Monoclinic Ag4Cu5 from first principles

The starting structure is a calculated one from the Open Quantum Materials Database.

r2SCAN: meta-GGA DFT (VASP), gave the structure
PBEsol: plane-wave DFT (VASP), relaxed for itself
PET-OMat-S: machine-learned potential, relaxed for itself

Computing times, on virtual CPUs of a shared AMD EPYC server
Method | k-points | One run
r2SCAN (VASP) | 13×13×4 | not given
r2SCAN (GPAW) | 13×13×4 | 23 min on 8 CPUs
PBEsol (VASP) | 13×13×4 | not given
r2SCAN-L (VASP) | 13×13×4 | not given
PET-OMat-S | n/a | under 1 s on 1 CPU
One run is the wall time to compute the 9-atom cell from scratch, at fixed geometry with those k-points, plus any analysis of its bands, orbitals and charges, which differs between methods.

The density of states is a broadened average over interpolated bands, and can be 20% or more from the value at the Fermi level itself.

The crystal is monoclinic (C2/m). Its primitive cell in POSCAR format:
Ag4Cu5
1.0
4.805 -1.4199 0.1149
4.805 1.4199 0.1149
-3.7861 0 9.224
Cu Ag
5 4
Direct
0 0 0
0.3144 0.3144 0.815
0.6856 0.6856 0.185
0.3395 0.3395 0.0884
0.6605 0.6605 0.9116
0.0197 0.0197 0.3032
0.9803 0.9803 0.6968
0.3365 0.3365 0.4275
0.6635 0.6635 0.5725

At 0 K, PET-OMat-S finds no imaginary vibration in a supercell of 36 atoms. In r2SCAN it is unstable against its elements.

Property | Method and value
Formation energy (eV/atom) | r2SCAN gives 0.067, PBEsol gives 0.060, PET-OMat-S gives 0.058
Volume per atom (Å³) | r2SCAN gives 14.12, PBEsol gives 13.76, PET-OMat-S gives 14.51
Bulk modulus (GPa) | PET-OMat-S gives 110
Density of states within 0.4 eV of E_F (states/eV per atom) | r2SCAN gives 0.28, PBEsol gives 0.29

It has no band gap in r2SCAN.